Relaxed structures: Mn2Ta2O7

In Mn2Ta2O7, one Ta atom in 6 was replaced by P, V or Hf. All runs used one cell of 33 atoms, in which the atoms and the lattice relaxed.

Mn2Ta2O7 (C2/m), spin-polarized, not the ground state, relaxed in r2SCAN:
{"group": "C2/m", "cell": {"a": 6.614, "b": 8.95, "c": 5.367, "beta": 100.87}, "sites": [["Mn", "4g", 0, 0.3093, 0], ["O", "2c", 0, 0, 0.5], ["O", "4i", 0.0622, 0.5, 0.2814], ["O", "8j", 0.2253, 0.173, 0.2019], ["Ta", "4i", 0.2442, 0.5, 0.6086]]}

Mn2Ta2O7 (C2/m), spin-polarized, not the ground state, relaxed in PBEsol:
{"group": "C2/m", "cell": {"a": 6.588, "b": 8.875, "c": 5.355, "beta": 101.07}, "sites": [["Mn", "4g", 0, 0.3096, 0], ["O", "2c", 0, 0, 0.5], ["O", "4i", 0.0609, 0.5, 0.2794], ["O", "8j", 0.2234, 0.1749, 0.2004], ["Ta", "4i", 0.2439, 0.5, 0.6093]]}

Mn2Ta2O7 (C2/m), spin-polarized, not the ground state, relaxed in r2SCAN+rVV10:
{"group": "C2/m", "cell": {"a": 6.623, "b": 8.835, "c": 5.349, "beta": 100.6}, "sites": [["Mn", "4g", 0, 0.3083, 0], ["O", "2c", 0, 0, 0.5], ["O", "4i", 0.0617, 0.5, 0.2796], ["O", "8j", 0.2275, 0.1755, 0.2052], ["Ta", "4i", 0.2433, 0.5, 0.6056]]}

Mn2Ta2O7 (C2/m), spin-polarized, not the ground state, relaxed in r2SCAN50:
{"group": "C2/m", "cell": {"a": 6.539, "b": 9.02, "c": 5.341, "beta": 100.32}, "sites": [["Mn", "4g", 0, 0.3093, 0], ["O", "2c", 0, 0, 0.5], ["O", "4i", 0.0634, 0.5, 0.2857], ["O", "8j", 0.2263, 0.1694, 0.2009], ["Ta", "4i", 0.2433, 0.5, 0.6114]]}

P substituting for Ta in Mn2Ta2O7 (C2/m), 1 in 6, spin-polarized, not the ground state, relaxed in r2SCAN:
33
Lattice="-5.5656 0 -5.1982 -4.2637 -4.4511 5.1987 -4.2637 4.4511 5.1987" pbc="T T T"
P -4.554 0 -3.153
O -5.98 0 -2.503
Ta -7.822 0 -1.922
O -3.564 0 -1.941
O -7.833 -1.549 -0.906
O -7.833 1.549 -0.906
Mn -6.505 -2.811 0.035
Mn -6.505 2.811 0.035
Mn -9.864 -1.812 0.052
Mn -9.864 1.812 0.052
O -5.181 -1.538 1.024
O -5.181 1.538 1.024
O -8.674 -3.18 1.204
O -8.674 3.18 1.204
O -9.688 0 1.404
O -3.044 0 1.511
Ta -5.195 0 2.032
O -7.006 0 2.537
Ta -8.806 0 3.114
O -10.913 0 3.724
O -4.345 0 3.763
O -5.699 -2.901 4.077
O -8.797 -1.545 4.103
O -8.797 1.545 4.103
O -5.699 2.901 4.077
Mn -7.539 -2.72 5.176
Mn -7.539 2.72 5.176
O -6.254 -1.569 6.29
O -6.254 1.569 6.29
O -10.316 0 6.421
Ta -6.274 0 7.263
O -8.005 0 7.985
Ta -9.897 0 8.243

P substituting for Ta in Mn2Ta2O7 (C2/m), 1 in 6, spin-polarized, not the ground state, relaxed in PBEsol:
33
Lattice="-5.5348 0 -5.1872 -4.2504 -4.4173 5.1986 -4.2504 4.4173 5.1986" pbc="T T T"
P -4.539 0 -3.155
O -5.961 0 -2.483
Ta -7.792 0 -1.891
O -3.543 0 -1.939
O -7.79 -1.554 -0.873
O -7.79 1.554 -0.873
Mn -6.461 -2.791 0.035
Mn -6.461 2.791 0.035
Mn -9.826 -1.798 0.065
Mn -9.826 1.798 0.065
O -5.151 -1.545 1.017
O -5.151 1.545 1.017
O -8.654 -3.138 1.202
O -8.654 3.138 1.202
O -9.654 0 1.402
O -3.03 0 1.519
Ta -5.159 0 2.026
O -6.973 0 2.523
Ta -8.766 0 3.114
O -10.862 0 3.739
O -4.333 0 3.774
O -5.679 -2.869 4.093
O -8.744 -1.544 4.114
O -8.744 1.544 4.114
O -5.679 2.869 4.093
Mn -7.503 -2.693 5.187
Mn -7.503 2.693 5.187
O -6.232 -1.575 6.289
O -6.232 1.575 6.289
O -10.301 0 6.412
Ta -6.255 0 7.264
O -7.992 0 7.966
Ta -9.884 0 8.247

P substituting for Ta in Mn2Ta2O7 (C2/m), 1 in 6, spin-polarized, not the ground state, relaxed in r2SCAN+rVV10:
33
Lattice="-5.5794 0 -5.1892 -4.2575 -4.4014 5.1716 -4.2575 4.4014 5.1716" pbc="T T T"
P -4.549 0 -3.141
O -5.98 0 -2.507
Ta -7.828 0 -1.951
O -3.566 0 -1.925
O -7.848 -1.546 -0.935
O -7.848 1.546 -0.935
Mn -6.517 -2.768 0.026
Mn -9.872 -1.796 0.029
Mn -9.872 1.796 0.029
Mn -6.517 2.768 0.026
O -5.178 -1.54 1.03
O -5.178 1.54 1.03
O -8.657 -3.13 1.188
O -8.657 3.13 1.188
O -9.699 0 1.37
O -3.045 0 1.482
Ta -5.201 0 2.033
O -7.015 0 2.512
Ta -8.817 0 3.076
O -10.914 0 3.698
O -4.338 0 3.75
O -5.701 -2.845 4.04
O -5.701 2.845 4.04
O -8.809 -1.549 4.058
O -8.809 1.549 4.058
Mn -7.539 -2.69 5.139
Mn -7.539 2.69 5.139
O -6.246 -1.573 6.271
O -6.246 1.573 6.271
O -10.304 0 6.373
Ta -6.267 0 7.237
O -7.993 0 7.964
Ta -9.886 0 8.189

P substituting for Ta in Mn2Ta2O7 (C2/m), 1 in 6, spin-polarized, not the ground state, relaxed in HSE06:
33
Lattice="-5.5477 0 -5.2293 -4.2397 -4.5161 5.2187 -4.2397 4.5161 5.2187" pbc="T T T"
P -4.549 0 -3.181
O -5.97 0 -2.524
O -3.558 0 -1.977
Ta -7.805 0 -1.914
O -7.801 -1.549 -0.906
O -7.801 1.549 -0.906
Mn -6.474 -2.862 0.032
Mn -9.819 -1.849 0.046
Mn -9.819 1.849 0.046
Mn -6.474 2.862 0.032
O -5.164 -1.533 1.008
O -5.164 1.533 1.008
O -8.65 -3.248 1.196
O -8.65 3.248 1.196
O -9.638 0 1.425
O -3.029 0 1.545
Ta -5.161 0 2.016
O -6.964 0 2.551
Ta -8.762 0 3.137
O -10.867 0 3.714
O -4.33 0 3.759
O -5.665 -2.978 4.093
O -8.748 -1.539 4.124
O -8.748 1.539 4.124
O -5.665 2.978 4.093
Mn -7.498 -2.745 5.195
Mn -7.498 2.745 5.195
O -6.215 -1.563 6.297
O -6.215 1.563 6.297
O -10.262 0 6.452
Ta -6.225 0 7.272
O -7.958 0 7.988
Ta -9.849 0 8.272

P substituting for Ta in Mn2Ta2O7 (C2/m), 1 in 6, spin-polarized, not the ground state, relaxed in r2SCAN50:
33
Lattice="-5.5295 0 -5.1945 -4.2057 -4.4727 5.1624 -4.2057 4.4727 5.1624" pbc="T T T"
P -4.51 0 -3.156
O -5.929 0 -2.538
O -3.54 0 -1.955
Ta -7.762 0 -1.943
O -7.765 -1.53 -0.944
O -7.765 1.53 -0.944
Mn -6.459 -2.831 0.027
Mn -9.761 -1.827 0.017
Mn -9.761 1.827 0.017
Mn -6.459 2.831 0.027
O -5.145 -1.516 1.007
O -5.145 1.516 1.007
O -8.566 -3.22 1.171
O -8.566 3.22 1.171
O -9.589 0 1.394
O -3.02 0 1.506
Ta -5.144 0 2.004
O -6.933 0 2.53
Ta -8.725 0 3.097
O -10.802 0 3.657
O -4.289 0 3.716
O -5.624 -2.943 4.034
O -5.624 2.943 4.034
O -8.714 -1.53 4.064
O -8.714 1.53 4.064
Mn -7.456 -2.732 5.126
Mn -7.456 2.732 5.126
O -6.169 -1.551 6.234
O -6.169 1.551 6.234
O -10.177 0 6.381
Ta -6.171 0 7.194
O -7.885 0 7.924
Ta -9.761 0 8.175

V substituting for Ta in Mn2Ta2O7 (C2/m), 1 in 6, spin-polarized, not the ground state, relaxed in r2SCAN:
33
Lattice="-5.5699 0 -5.194 -4.2956 -4.4578 5.2246 -4.2956 4.4578 5.2246" pbc="T T T"
V -4.386 0 -3.141
O -6.041 0 -2.526
Ta -7.841 0 -1.959
O -3.457 0 -1.588
O -7.862 -1.55 -0.945
O -7.862 1.55 -0.945
Mn -6.565 -2.798 0.052
Mn -9.868 -1.748 0.051
Mn -9.868 1.748 0.051
Mn -6.565 2.798 0.052
O -8.634 -3.044 1.139
O -5.264 -1.543 1.064
O -5.264 1.543 1.064
O -8.634 3.044 1.139
O -9.724 0 1.458
O -3.118 0 1.497
Ta -5.264 0 2.064
O -7.067 0 2.619
Ta -8.867 0 3.188
O -10.995 0 3.759
O -4.399 0 3.789
O -5.611 -2.903 4.131
O -5.611 2.903 4.131
O -8.865 -1.542 4.187
O -8.865 1.542 4.187
Mn -7.58 -2.776 5.197
Mn -7.58 2.776 5.197
O -6.29 -1.564 6.276
O -6.29 1.564 6.276
O -10.663 0 6.596
Ta -6.312 0 7.255
O -8.09 0 7.855
Ta -9.927 0 8.349

V substituting for Ta in Mn2Ta2O7 (C2/m), 1 in 6, spin-polarized, not the ground state, relaxed in PBEsol:
33
Lattice="-5.5252 0 -5.1765 -4.2707 -4.4182 5.2173 -4.2707 4.4182 5.2173" pbc="T T T"
V -4.309 0 -3.16
O -5.976 0 -2.535
Ta -7.757 0 -1.963
O -3.426 0 -1.552
O -7.786 -1.552 -0.942
O -7.786 1.552 -0.942
Mn -6.533 -2.768 0.067
Mn -9.781 -1.725 0.061
Mn -9.781 1.725 0.061
Mn -6.533 2.768 0.067
O -8.576 -2.991 1.106
O -5.248 -1.549 1.08
O -5.248 1.549 1.08
O -8.576 2.991 1.106
O -9.657 0 1.46
O -3.105 0 1.481
Ta -5.226 0 2.08
O -7.025 0 2.647
Ta -8.824 0 3.208
O -10.934 0 3.77
O -4.362 0 3.808
O -5.548 -2.862 4.143
O -5.548 2.862 4.143
O -8.812 -1.546 4.211
O -8.812 1.546 4.211
Mn -7.535 -2.761 5.195
Mn -7.535 2.761 5.195
O -6.258 -1.57 6.254
O -6.258 1.57 6.254
O -10.651 0 6.6
Ta -6.278 0 7.233
O -8.064 0 7.799
Ta -9.881 0 8.356

V substituting for Ta in Mn2Ta2O7 (C2/m), 1 in 6, spin-polarized, not the ground state, relaxed in r2SCAN+rVV10:
33
Lattice="-5.5828 0 -5.1937 -4.2861 -4.4069 5.2035 -4.2861 4.4069 5.2035" pbc="T T T"
V -4.378 0 -3.138
O -6.04 0 -2.537
Ta -7.841 0 -1.993
O -3.46 0 -1.579
O -7.873 -1.55 -0.981
O -7.873 1.55 -0.981
Mn -6.571 -2.753 0.038
Mn -9.868 -1.733 0.029
Mn -9.868 1.733 0.029
Mn -6.571 2.753 0.038
O -8.621 -2.99 1.122
O -5.256 -1.545 1.071
O -5.256 1.545 1.071
O -8.621 2.99 1.122
O -9.726 0 1.427
O -3.118 0 1.474
Ta -5.261 0 2.067
O -7.068 0 2.6
Ta -8.871 0 3.153
O -10.992 0 3.735
O -4.39 0 3.782
O -5.61 -2.849 4.098
O -8.872 -1.544 4.148
O -8.872 1.544 4.148
O -5.61 2.849 4.098
Mn -7.573 -2.741 5.17
Mn -7.573 2.741 5.17
O -6.273 -1.567 6.265
O -6.273 1.567 6.265
O -10.663 0 6.557
Ta -6.299 0 7.238
O -8.08 0 7.82
Ta -9.917 0 8.301

V substituting for Ta in Mn2Ta2O7 (C2/m), 1 in 6, spin-polarized, not the ground state, relaxed in HSE06:
33
Lattice="-5.5655 0 -5.2004 -4.3064 -4.5197 5.2463 -4.3064 4.5197 5.2463" pbc="T T T"
V -4.463 0 -3.106
O -6.081 0 -2.472
Ta -7.895 0 -1.89
O -3.456 0 -1.636
O -7.88 -1.551 -0.887
O -7.88 1.551 -0.887
Mn -6.535 -2.854 0.046
Mn -6.535 2.854 0.046
O -5.255 -1.532 1.031
O -5.255 1.532 1.031
O -8.682 -3.138 1.206
O -8.682 3.138 1.206
O -9.738 0 1.484
O -3.118 0 1.545
Ta -5.26 0 2.035
O -7.065 0 2.593
Ta -8.857 0 3.198
O -10.984 0 3.766
O -4.422 0 3.778
O -5.63 -2.971 4.142
O -5.63 2.971 4.142
O -8.847 -1.534 4.196
O -8.847 1.534 4.196
Mn -7.581 -2.806 5.215
Mn -7.581 2.806 5.215
Mn -4.332 -1.782 5.272
Mn -4.332 1.782 5.272
O -6.311 -1.557 6.298
O -6.311 1.557 6.298
O -10.598 0 6.608
Ta -6.32 0 7.278
O -8.08 0 7.93
Ta -9.935 0 8.375

V substituting for Ta in Mn2Ta2O7 (C2/m), 1 in 6, spin-polarized, not the ground state, relaxed in r2SCAN50:
33
Lattice="-5.5497 0 -5.1837 -4.263 -4.4815 5.1959 -4.263 4.4815 5.1959" pbc="T T T"
V -4.432 0 -3.1
O -6.04 0 -2.493
Ta -7.849 0 -1.922
O -3.446 0 -1.646
O -7.842 -1.534 -0.928
O -7.842 1.534 -0.928
Mn -6.501 -2.825 0.026
Mn -6.501 2.825 0.026
O -5.216 -1.517 1.021
O -5.216 1.517 1.021
O -8.6 -3.119 1.178
O -8.6 3.119 1.178
O -9.679 0 1.447
O -3.098 0 1.52
Ta -5.223 0 2.014
O -7.018 0 2.557
Ta -8.802 0 3.146
O -10.905 0 3.704
O -4.377 0 3.735
O -5.597 -2.945 4.086
O -8.795 -1.522 4.129
O -8.795 1.522 4.129
O -5.597 2.945 4.086
Mn -7.523 -2.781 5.156
Mn -4.291 -1.765 5.215
Mn -4.291 1.765 5.215
Mn -7.523 2.781 5.156
O -6.247 -1.544 6.247
O -6.247 1.544 6.247
O -10.507 0 6.538
Ta -6.252 0 7.215
O -8 0 7.866
Ta -9.847 0 8.281

Hf substituting for Ta in Mn2Ta2O7 (C2/m), 1 in 6, spin-polarized, not the ground state, relaxed in r2SCAN:
33
Lattice="-5.6073 0 -5.2434 -4.311 -4.4379 5.2601 -4.311 4.4379 5.2601" pbc="T T T"
Hf -4.289 0 -3.27
O -6.226 0 -3.053
Ta -7.844 0 -2.139
O -3.4 0 -1.466
O -7.664 -1.552 -1.172
O -7.664 1.552 -1.172
Mn -6.673 -2.729 0.072
Mn -9.92 -1.688 0.062
Mn -9.92 1.688 0.062
Mn -6.673 2.729 0.072
O -8.47 -2.767 0.973
O -8.47 2.767 0.973
O -5.436 -1.529 1.194
O -5.436 1.529 1.194
O -3.294 0 1.467
O -9.767 0 1.552
Ta -5.357 0 2.2
O -7.128 0 2.924
Ta -8.979 0 3.307
O -11.106 0 3.794
O -4.34 0 3.873
O -5.542 -2.892 4.186
O -5.542 2.892 4.186
O -9.052 -1.567 4.306
O -9.052 1.567 4.306
Mn -7.656 -2.771 5.274
Mn -7.656 2.771 5.274
O -6.333 -1.538 6.291
O -6.333 1.538 6.291
O -10.733 0 6.653
Ta -6.348 0 7.313
O -8.144 0 7.841
Ta -9.945 0 8.458

Hf substituting for Ta in Mn2Ta2O7 (C2/m), 1 in 6, spin-polarized, not the ground state, relaxed in PBEsol:
33
Lattice="-5.5657 0 -5.1849 -4.3429 -4.3913 5.2697 -4.3429 4.3913 5.2697" pbc="T T T"
Hf -4.282 0 -3.267
O -6.218 0 -3.091
Ta -7.791 0 -2.087
O -3.398 0 -1.454
O -7.525 -1.554 -1.152
O -7.525 1.554 -1.152
Mn -6.67 -2.703 0.131
Mn -6.67 2.703 0.131
Mn -9.975 -1.659 0.17
Mn -9.975 1.659 0.17
O -8.492 -2.721 0.981
O -8.492 2.721 0.981
O -5.452 -1.532 1.24
O -5.452 1.532 1.24
O -3.317 0 1.468
O -9.795 0 1.609
Ta -5.359 0 2.245
O -7.13 0 2.959
Ta -8.979 0 3.364
O -11.096 0 3.877
O -4.306 0 3.909
O -5.577 -2.838 4.218
O -5.577 2.838 4.218
O -9.032 -1.562 4.368
O -9.032 1.562 4.368
Mn -7.692 -2.756 5.31
Mn -7.692 2.756 5.31
O -6.4 -1.539 6.325
O -6.4 1.539 6.325
O -10.784 0 6.689
Ta -6.413 0 7.357
O -8.203 0 7.9
Ta -10.012 0 8.502

Hf substituting for Ta in Mn2Ta2O7 (C2/m), 1 in 6, spin-polarized, not the ground state, relaxed in r2SCAN+rVV10:
33
Lattice="-5.6328 0 -5.2529 -4.2928 -4.3806 5.2291 -4.2928 4.3806 5.2291" pbc="T T T"
Hf -4.306 0 -3.267
O -6.249 0 -3.125
Ta -7.857 0 -2.194
O -3.418 0 -1.469
O -7.672 -1.551 -1.229
O -7.672 1.551 -1.229
Mn -6.672 -2.682 0.041
Mn -9.926 -1.68 0.023
Mn -9.926 1.68 0.023
Mn -6.672 2.682 0.041
O -8.457 -2.705 0.955
O -8.457 2.705 0.955
O -5.428 -1.529 1.19
O -5.428 1.529 1.19
O -3.297 0 1.438
O -9.769 0 1.503
Ta -5.347 0 2.194
O -7.117 0 2.913
Ta -8.973 0 3.248
O -11.096 0 3.757
O -4.316 0 3.854
O -5.552 -2.829 4.139
O -5.552 2.829 4.139
O -9.055 -1.572 4.241
O -9.055 1.572 4.241
Mn -7.638 -2.722 5.226
Mn -7.638 2.722 5.226
O -6.306 -1.536 6.27
O -6.306 1.536 6.27
O -10.713 0 6.589
Ta -6.32 0 7.292
O -8.119 0 7.804
Ta -9.928 0 8.384

Hf substituting for Ta in Mn2Ta2O7 (C2/m), 1 in 6, spin-polarized, not the ground state, relaxed in HSE06:
33
Lattice="-5.5877 0 -5.2722 -4.277 -4.5109 5.2687 -4.277 4.5109 5.2687" pbc="T T T"
Hf -4.266 0 -3.298
O -6.196 0 -3.022
Ta -7.821 0 -2.129
O -3.38 0 -1.494
O -7.652 -1.542 -1.151
O -7.652 1.542 -1.151
Mn -9.846 -1.72 0.023
Mn -9.846 1.72 0.023
Mn -6.637 -2.778 0.062
Mn -6.637 2.778 0.062
O -8.406 -2.841 0.96
O -8.406 2.841 0.96
O -5.407 -1.524 1.17
O -5.407 1.524 1.17
O -3.264 0 1.483
O -9.705 0 1.559
Ta -5.329 0 2.172
O -7.095 0 2.911
Ta -8.94 0 3.321
O -11.055 0 3.76
O -4.331 0 3.85
O -5.49 -2.977 4.194
O -5.49 2.977 4.194
O -9.01 -1.565 4.319
O -9.01 1.565 4.319
Mn -7.603 -2.821 5.279
Mn -7.603 2.821 5.279
O -6.282 -1.537 6.273
O -6.282 1.537 6.273
O -10.649 0 6.647
Ta -6.284 0 7.288
O -8.078 0 7.826
Ta -9.867 0 8.472

Hf substituting for Ta in Mn2Ta2O7 (C2/m), 1 in 6, spin-polarized, not the ground state, relaxed in r2SCAN50:
33
Lattice="-5.5834 0 -5.2614 -4.23 -4.4689 5.2111 -4.23 4.4689 5.2111" pbc="T T T"
Hf -4.271 0 -3.263
O -6.191 0 -3.013
Ta -7.813 0 -2.146
O -3.357 0 -1.493
O -7.664 -1.53 -1.168
O -7.664 1.53 -1.168
Mn -6.599 -2.761 0.03
Mn -9.779 -1.709 -0.032
Mn -9.779 1.709 -0.032
Mn -6.599 2.761 0.03
O -8.348 -2.813 0.954
O -8.348 2.813 0.954
O -5.35 -1.512 1.126
O -5.35 1.512 1.126
O -9.651 0 1.496
O -3.236 0 1.466
Ta -5.282 0 2.12
O -7.041 0 2.837
Ta -8.874 0 3.233
O -10.979 0 3.683
O -4.304 0 3.787
O -5.45 -2.951 4.127
O -5.45 2.951 4.127
O -8.946 -1.548 4.221
O -8.946 1.548 4.221
Mn -7.534 -2.784 5.206
Mn -7.534 2.784 5.206
O -6.206 -1.523 6.212
O -6.206 1.523 6.212
O -10.564 0 6.539
Ta -6.208 0 7.213
O -7.999 0 7.725
Ta -9.777 0 8.356
